Relaxed structures: FeAs2

The outermost plane of As on both faces of a (100) film of FeAs2 was replaced by P, Sb or Bi. The film has 12 atoms in its cell. They relaxed, at the in-plane lattice that an earlier step gave it.

A (100) film of FeAs2, about 10 Å thick, relaxed in PBEsol:
12
Lattice="5.9063 0 0 0 2.8407 0 0 0 22.7438" pbc="T T F"
As 2.025 0 6.482
Fe 0.054 0 7.542
As 3.776 0 8.366
As 0.853 1.42 9.107
Fe 2.968 1.42 10.079
As 5.089 1.42 11.004
As 2.136 0 11.739
Fe 0.015 0 12.665
As 3.806 0 13.637
As 0.822 1.42 14.378
Fe 3.008 1.42 15.202
As 4.978 1.42 16.261

A (100) film of FeAs2, about 10 Å thick, with P for the outermost As, relaxed in PBEsol:
12
Lattice="5.9063 0 0 0 2.8407 0 0 0 22.7878" pbc="T T F"
P 1.979 0 6.677
Fe 0.091 0 7.575
As 3.751 0 8.355
As 0.866 1.42 9.148
Fe 2.982 1.42 10.102
As 5.097 1.42 11.026
As 2.144 0 11.762
Fe 0.029 0 12.686
As 3.819 0 13.64
As 0.797 1.42 14.432
Fe 3.044 1.42 15.213
P 4.932 1.42 16.111

A (100) film of FeAs2, about 10 Å thick, with Sb for the outermost As, spin-polarized, relaxed in PBEsol:
12
Lattice="5.9063 0 0 0 2.8407 0 0 0 22.7878" pbc="T T F"
Sb 2.126 0 6.174
Fe 0.005 0 7.526
As 3.778 0 8.421
As 0.828 1.42 9.121
Fe 2.95 1.42 10.09
As 5.079 1.42 11.028
As 2.125 0 11.76
Fe 5.903 0 12.698
As 3.781 0 13.666
As 0.825 1.42 14.366
Fe 2.958 1.42 15.261
Sb 5.079 1.42 16.614

A (100) film of FeAs2, about 10 Å thick, with Bi for the outermost As, spin-polarized, relaxed in PBEsol:
12
Lattice="5.9063 0 0 0 2.8407 0 0 0 22.7878" pbc="T T F"
Bi 2.137 0 6.034
Fe 5.893 0 7.52
As 3.787 0 8.434
As 0.823 1.42 9.118
Fe 2.949 1.42 10.084
As 5.084 1.42 11.028
As 2.13 0 11.76
Fe 5.902 0 12.704
As 3.776 0 13.67
As 0.834 1.42 14.354
Fe 2.94 1.42 15.268
Bi 5.09 1.42 16.754
